Computed properties of TiNb5N3 (Cm)

This crystal was modelled from TaNb5N3 (Cm; itself made from Nb2N by substitution) by replacing Ta by Ti.

Structure relaxed by r2SCAN in a DFT program. Relaxed separately: the hybrid HSE06 and PBEsol.

Computing times, on virtual CPUs of a shared AMD EPYC server
Method | k-points | One run
r2SCAN | 7×7×6 | 1.7 min on 1 CPU
PBEsol | 7×7×6 | 63 s on 1 CPU
HSE06 | 7×7×6 | 1.7 min on 4 CPUs
One run is the wall time to compute the 9-atom cell from scratch, at fixed geometry with those k-points, plus any analysis of its bands, orbitals and charges, which differs between methods.

The resistivity is only the part that phonons cause in a perfect, ordered crystal, by the Boltzmann equation with harmonic phonons and no thermal expansion. In tests, half of 74 compounds measured 1.1 to 2 times r2SCAN's value, or 1.2 to 2.1 times PBEsol's, in part from their defects. A quarter measured more, carbides often several times as much, and a few about a third less than was computed. The mean over directions is the inverse of the mean conductivity, and is near a polycrystal's value. HSE06 tends to make a metal's bands too wide and its moments too large, so a GGA is often nearer to measurement. The density of states is a broadened average over interpolated bands, and can be 20% or more from the value at the Fermi level itself.

Property | r2SCAN | HSE06 | PBEsol
Formation energy (eV/atom) | −1.138 | −1.136 | −1.152
Volume per atom (Å³) | 13.24 | 13.01 | 12.97
Resistivity from phonons at 300 K (mean over directions), in μΩ cm | 27.3 | n/a | 24.0
Bulk modulus (GPa) | n/a | n/a | 267
Density of states at E_F (states/eV per atom) | 0.33 | 0.26 | 0.34

It has no band gap in r2SCAN, and the states at the Fermi level are mainly Nb d. It has none in HSE06 either.

At 0 K, r2SCAN finds no imaginary vibration in a supercell of 72 atoms.

Monoclinic, Cm (No. 8), with a = 5.254 Å, b = 9.191 Å, c = 4.935 Å, β = 91.2°
N 4b (0.003, 1/3, 0.504), 2a (0.995, 0, 0.996)
Nb 4b (0.172, 0.167, 0.754), 4b (0.328, 0.333, 0.244), 2a (0.331, 0, 0.254)
Ti 2a (0.668, 0, 0.746)